Relaxed structures: Mg4Ag2Cu

One point defect at a time was put into Mg4Ag2Cu: Mg vacancy (13-fold site); Ag vacancy. The perfect cell has 28 atoms. Its lattice was held, and the atoms relaxed.

Mg4Ag2Cu (R-3m), relaxed in PBEsol:
{"group": "R-3m", "cell": {"a": 4.556, "c": 21.857}, "sites": [["Ag", "6c", 0, 0, 0.2549], ["Cu", "3a", 0, 0, 0], ["Mg", "6c", 0, 0, 0.1269], ["Mg", "6c", 0, 0, 0.3788]]}

Mg4Ag2Cu (R-3m), relaxed in r2SCAN+SOC:
{"group": "R-3m", "cell": {"a": 4.575, "c": 21.972}, "sites": [["Ag", "6c", 0, 0, 0.2544], ["Cu", "3a", 0, 0, 0], ["Mg", "6c", 0, 0, 0.1266], ["Mg", "6c", 0, 0, 0.378]]}

A neutral Mg vacancy (13-fold site) in Mg4Ag2Cu (R-3m), 28-atom cell, relaxed in r2SCAN:
{"group": "R3m", "cell": {"a": 9.149, "c": 22.0}, "sites": [["Ag", "3a", 0, 0, 0.241], ["Ag", "3a", 0, 0, 0.8563], ["Ag", "9b", 0.1687, 0.3375, 0.575], ["Ag", "9b", 0.1691, 0.3383, 0.0844], ["Cu", "3a", 0, 0, 0.4924], ["Cu", "9b", 0.1714, 0.3428, 0.831], ["Mg", "3a", 0, 0, 0.1173], ["Mg", "3a", 0, 0, 0.3684], ["Mg", "3a", 0, 0, 0.6214], ["Mg", "9b", 0.0063, 0.5032, 0.6221], ["Mg", "9b", 0.1675, 0.3351, 0.2081], ["Mg", "9b", 0.169, 0.3379, 0.7032], ["Mg", "9b", 0.1773, 0.3546, 0.4511]]}

A neutral Mg vacancy (13-fold site) in Mg4Ag2Cu (R-3m), 28-atom cell, relaxed in PBEsol:
{"group": "R3m", "cell": {"a": 9.112, "c": 21.857}, "sites": [["Ag", "3a", 0, 0, 0.2404], ["Ag", "3a", 0, 0, 0.8566], ["Ag", "9b", 0.1691, 0.3383, 0.5742], ["Ag", "9b", 0.1695, 0.339, 0.0853], ["Cu", "3a", 0, 0, 0.4923], ["Cu", "9b", 0.1713, 0.3427, 0.8312], ["Mg", "3a", 0, 0, 0.1166], ["Mg", "3a", 0, 0, 0.3679], ["Mg", "3a", 0, 0, 0.6222], ["Mg", "9b", 0.008, 0.504, 0.6224], ["Mg", "9b", 0.1677, 0.3355, 0.2093], ["Mg", "9b", 0.1695, 0.3389, 0.7027], ["Mg", "9b", 0.1785, 0.3571, 0.45]]}

A neutral Mg vacancy (13-fold site) in Mg4Ag2Cu (R-3m), 28-atom cell, relaxed in r2SCAN+SOC:
{"group": "R3m", "cell": {"a": 9.151, "c": 21.972}, "sites": [["Ag", "3a", 0, 0, 0.2411], ["Ag", "3a", 0, 0, 0.8561], ["Ag", "9b", 0.1688, 0.3376, 0.5749], ["Ag", "9b", 0.1691, 0.3382, 0.0845], ["Cu", "3a", 0, 0, 0.4923], ["Cu", "9b", 0.1712, 0.3424, 0.8309], ["Mg", "3a", 0, 0, 0.1174], ["Mg", "3a", 0, 0, 0.3683], ["Mg", "3a", 0, 0, 0.6214], ["Mg", "9b", 0.0062, 0.5031, 0.6221], ["Mg", "9b", 0.1676, 0.3351, 0.2083], ["Mg", "9b", 0.1692, 0.3385, 0.7031], ["Mg", "9b", 0.1771, 0.3541, 0.4509]]}

A neutral Ag vacancy in Mg4Ag2Cu (R-3m), 28-atom cell, relaxed in r2SCAN:
{"group": "R3m", "cell": {"a": 9.149, "c": 22.0}, "sites": [["Ag", "3a", 0, 0, 0.7454], ["Ag", "9b", 0.168, 0.3361, 0.5886], ["Ag", "9b", 0.1684, 0.3367, 0.0789], ["Cu", "3a", 0, 0, 0.9982], ["Cu", "9b", 0.1707, 0.3415, 0.3354], ["Mg", "3a", 0, 0, 0.1259], ["Mg", "3a", 0, 0, 0.3666], ["Mg", "3a", 0, 0, 0.6219], ["Mg", "3a", 0, 0, 0.8732], ["Mg", "9b", 0.0021, 0.501, 0.127], ["Mg", "9b", 0.1673, 0.3346, 0.7124], ["Mg", "9b", 0.1678, 0.3356, 0.2076], ["Mg", "9b", 0.1718, 0.3435, 0.9547]]}

A neutral Ag vacancy in Mg4Ag2Cu (R-3m), 28-atom cell, relaxed in PBEsol:
{"group": "R3m", "cell": {"a": 9.112, "c": 21.857}, "sites": [["Ag", "3a", 0, 0, 0.7447], ["Ag", "9b", 0.1684, 0.3368, 0.5894], ["Ag", "9b", 0.1685, 0.3371, 0.0781], ["Cu", "3a", 0, 0, 0.9981], ["Cu", "9b", 0.1713, 0.3425, 0.3355], ["Mg", "3a", 0, 0, 0.127], ["Mg", "3a", 0, 0, 0.3675], ["Mg", "3a", 0, 0, 0.6209], ["Mg", "3a", 0, 0, 0.8728], ["Mg", "9b", 0.0022, 0.5011, 0.1275], ["Mg", "9b", 0.1675, 0.3351, 0.7136], ["Mg", "9b", 0.1683, 0.3367, 0.2071], ["Mg", "9b", 0.1731, 0.3462, 0.9534]]}

A neutral Ag vacancy in Mg4Ag2Cu (R-3m), 28-atom cell, relaxed in r2SCAN+SOC:
{"group": "R3m", "cell": {"a": 9.151, "c": 21.972}, "sites": [["Ag", "3a", 0, 0, 0.7453], ["Ag", "9b", 0.168, 0.336, 0.5886], ["Ag", "9b", 0.1684, 0.3368, 0.0789], ["Cu", "3a", 0, 0, 0.9981], ["Cu", "9b", 0.1707, 0.3414, 0.3354], ["Mg", "3a", 0, 0, 0.1259], ["Mg", "3a", 0, 0, 0.3665], ["Mg", "3a", 0, 0, 0.6218], ["Mg", "3a", 0, 0, 0.8731], ["Mg", "9b", 0.0021, 0.5011, 0.127], ["Mg", "9b", 0.1673, 0.3346, 0.7126], ["Mg", "9b", 0.1679, 0.3358, 0.2076], ["Mg", "9b", 0.1717, 0.3434, 0.9546]]}
